Relaxed structures: TiCl2

Sheets with different numbers of (0001) layers were taken from layered TiCl2, stacked as in the bulk. Each sheet stands free in vacuum, and its atoms and in-plane lattice relaxed.

TiCl2 (R3m), relaxed in r2SCAN+D3(BJ):
{"group": "R3m", "cell": {"a": 3.246, "c": 18.703}, "sites": [["Cl", "3a", 0, 0, 0.249], ["Cl", "3a", 0, 0, 0.4177], ["Ti", "3a", 0, 0, 0]]}

TiCl2 (R3m), relaxed in rVV10:
{"group": "R3m", "cell": {"a": 3.293, "c": 18.72}, "sites": [["Cl", "3a", 0, 0, 0.5812], ["Cl", "3a", 0, 0, 0.752], ["Ti", "3a", 0, 0, 0]]}

TiCl2 (R3m), relaxed in r2SCAN+rVV10:
{"group": "R3m", "cell": {"a": 3.249, "c": 18.758}, "sites": [["Cl", "3a", 0, 0, 0.5824], ["Cl", "3a", 0, 0, 0.7508], ["Ti", "3a", 0, 0, 0]]}

A sheet of TiCl2 (R3m), 1 layer, relaxed in r2SCAN+D3(BJ):
3
Lattice="3.2499 0 0 -1.6249 2.8145 0 0 0 16.1967" pbc="T T F"
Cl 1.625 0.938 6.517
Ti 0 0 8.098
Cl 1.625 0.938 9.68

A sheet of TiCl2 (R3m), 1 layer, relaxed in rVV10:
3
Lattice="3.2921 0 0 -1.646 2.851 0 0 0 16.1967" pbc="T T F"
Cl 1.646 0.95 6.497
Ti 0 0 8.098
Cl 1.646 0.95 9.699

A sheet of TiCl2 (R3m), 1 layer, relaxed in r2SCAN+rVV10:
3
Lattice="3.2494 0 0 -1.6247 2.814 0 0 0 16.1967" pbc="T T F"
Cl 1.625 0.938 6.517
Ti 0 0 8.098
Cl 1.625 0.938 9.679

A sheet of TiCl2 (R3m), 2 layers, relaxed in r2SCAN+D3(BJ):
6
Lattice="3.2483 0 0 -1.6241 2.8131 0 0 0 22.4371" pbc="T T F"
Cl 1.624 0.938 6.512
Ti 0 0 8.093
Cl 1.624 0.938 9.671
Cl 0 0 12.766
Ti 0 1.875 14.343
Cl 0 0 15.925

A sheet of TiCl2 (R3m), 2 layers, relaxed in rVV10:
6
Lattice="3.292 0 0 -1.646 2.851 0 0 0 22.4371" pbc="T T F"
Cl 1.646 0.95 6.488
Ti 0 0 8.089
Cl 1.646 0.95 9.688
Cl 0 0 12.749
Ti 0 1.901 14.348
Cl 0 0 15.948

A sheet of TiCl2 (R3m), 2 layers, relaxed in r2SCAN+rVV10:
6
Lattice="3.2493 0 0 -1.6246 2.814 0 0 0 22.4371" pbc="T T F"
Cl 1.625 0.938 6.502
Ti 0 0 8.084
Cl 1.625 0.938 9.664
Cl 0 0 12.773
Ti 0 1.876 14.353
Cl 0 0 15.935

A sheet of TiCl2 (R3m), 3 layers, relaxed in r2SCAN+D3(BJ):
9
Lattice="3.2481 0 0 -1.624 2.8129 0 0 0 28.6775" pbc="T T F"
Cl 1.624 0.938 6.52
Ti 0 0 8.102
Cl 1.624 0.938 9.68
Cl 0 0 12.761
Ti 0 1.875 14.339
Cl 0 0 15.916
Cl 0 1.875 18.998
Ti 1.624 0.938 20.575
Cl 0 1.875 22.157

A sheet of TiCl2 (R3m), 3 layers, relaxed in rVV10:
9
Lattice="3.292 0 0 -1.646 2.851 0 0 0 28.6775" pbc="T T F"
Cl 1.646 0.95 6.482
Ti 0 0 8.083
Cl 1.646 0.95 9.682
Cl 0 0 12.74
Ti 0 1.901 14.339
Cl 0 0 15.938
Cl 0 1.901 18.995
Ti 1.646 0.95 20.594
Cl 0 1.901 22.195

A sheet of TiCl2 (R3m), 3 layers, relaxed in r2SCAN+rVV10:
9
Lattice="3.2498 0 0 -1.6249 2.8144 0 0 0 28.6775" pbc="T T F"
Cl 1.625 0.938 6.5
Ti 0 0 8.081
Cl 1.625 0.938 9.661
Cl 0 0 12.759
Ti 0 1.876 14.339
Cl 0 0 15.918
Cl 0 1.876 19.016
Ti 1.625 0.938 20.596
Cl 0 1.876 22.177

A sheet of TiCl2 (R3m), 4 layers, relaxed in r2SCAN+D3(BJ):
12
Lattice="3.2478 0 0 -1.6239 2.8127 0 0 0 34.9179" pbc="T T F"
Cl 1.624 0.938 6.521
Ti 0 0 8.102
Cl 1.624 0.938 9.68
Cl 0 0 12.764
Ti 0 1.875 14.342
Cl 0 0 15.919
Cl 0 1.875 18.998
Ti 1.624 0.938 20.576
Cl 0 1.875 22.153
Cl 1.624 0.938 25.238
Ti 0 0 26.815
Cl 1.624 0.938 28.397

A sheet of TiCl2 (R3m), 4 layers, relaxed in rVV10:
12
Lattice="3.2921 0 0 -1.6461 2.8511 0 0 0 34.9179" pbc="T T F"
Cl 1.646 0.95 6.478
Ti 0 0 8.079
Cl 1.646 0.95 9.678
Cl 0 0 12.735
Ti 0 1.901 14.334
Cl 0 0 15.933
Cl 0 1.901 18.985
Ti 1.646 0.95 20.584
Cl 0 1.901 22.183
Cl 1.646 0.95 25.239
Ti 0 0 26.838
Cl 1.646 0.95 28.439

A sheet of TiCl2 (R3m), 4 layers, relaxed in r2SCAN+rVV10:
12
Lattice="3.2498 0 0 -1.6249 2.8144 0 0 0 34.9179" pbc="T T F"
Cl 1.625 0.938 6.507
Ti 0 0 8.088
Cl 1.625 0.938 9.668
Cl 0 0 12.759
Ti 0 1.876 14.339
Cl 0 0 15.918
Cl 0 1.876 18.999
Ti 1.625 0.938 20.579
Cl 0 1.876 22.158
Cl 1.625 0.938 25.25
Ti 0 0 26.83
Cl 1.625 0.938 28.411
